SrLa4Ag5 (P4/mmm)

The starting structure is a calculated one from the Alexandria database (agm003643825).

Our DFT code relaxed the cell in r2SCAN, with our DFT code's soft PAW datasets, plane waves to 500 eV, Gaussian smearing of 0.1 eV. That geometry also served for the hybrid HSE06 (our DFT code). A copy was also relaxed with PBEsol (our DFT code) and the machine-learned potential PET-MAD-S 1.6.

Computing times, on virtual CPUs of a shared AMD EPYC server
Method | k-points | One run
r2SCAN (our DFT code) | 9×9×2 | 74 s on 1 CPU
r2SCAN (VASP) | 9×9×2 | not given
PBEsol (our DFT code) | 9×9×2 | 46 s on 1 CPU
HSE06 (our DFT code) | 9×9×2 | 46 s on 8 CPUs
HISS (our DFT code) | 9×9×2 | 45 s on 8 CPUs
PET-MAD-S 1.6 | n/a | under 1 s on 1 CPU
One run is the wall time to compute the 10-atom cell from scratch, at fixed geometry with those k-points, plus any analysis of its bands, orbitals and charges, which differs between methods.

HSE06 tends to make a metal's bands too wide and its moments too large, so a GGA is often nearer to measurement. The density of states is a broadened average over interpolated bands, and can be 20% or more from the value at the Fermi level itself.

data_SrLa4Ag5
_symmetry_space_group_name_H-M 'P4/mmm'
_symmetry_Int_Tables_number 123
_cell_length_a 3.84
_cell_length_b 3.84
_cell_length_c 19.118
_cell_angle_alpha 90
_cell_angle_beta 90
_cell_angle_gamma 90
loop_
_atom_site_label
_atom_site_fract_x
_atom_site_fract_y
_atom_site_fract_z
Sr1 0 0 0
Ag1 0.5 0.5 0.5
Ag2 0.5 0.5 0.1101
Ag3 0.5 0.5 0.3014
La1 0 0 0.203
La2 0 0 0.4014

Formation energy (eV/atom): r2SCAN gives −0.261, PBEsol gives −0.228, PET-MAD-S 1.6 gives −0.262
Volume per atom (Å³): r2SCAN gives 28.19, PBEsol gives 26.88, PET-MAD-S 1.6 gives 27.83
Bulk modulus (GPa): PBEsol gives 51, PET-MAD-S 1.6 gives 46
Density of states at E_F (states/eV per atom): r2SCAN gives 0.82, HSE06 gives 0.65, PBEsol gives 0.98
Highest phonon at Γ (cm⁻¹): PBEsol gives 115, PET-MAD-S 1.6 gives 114

It has no band gap in r2SCAN. It has none in HSE06 or HISS either.

At 0 K, PBEsol finds no imaginary vibration at the zone centre, though PET-MAD-S 1.6 finds a vibration that is very soft or unstable.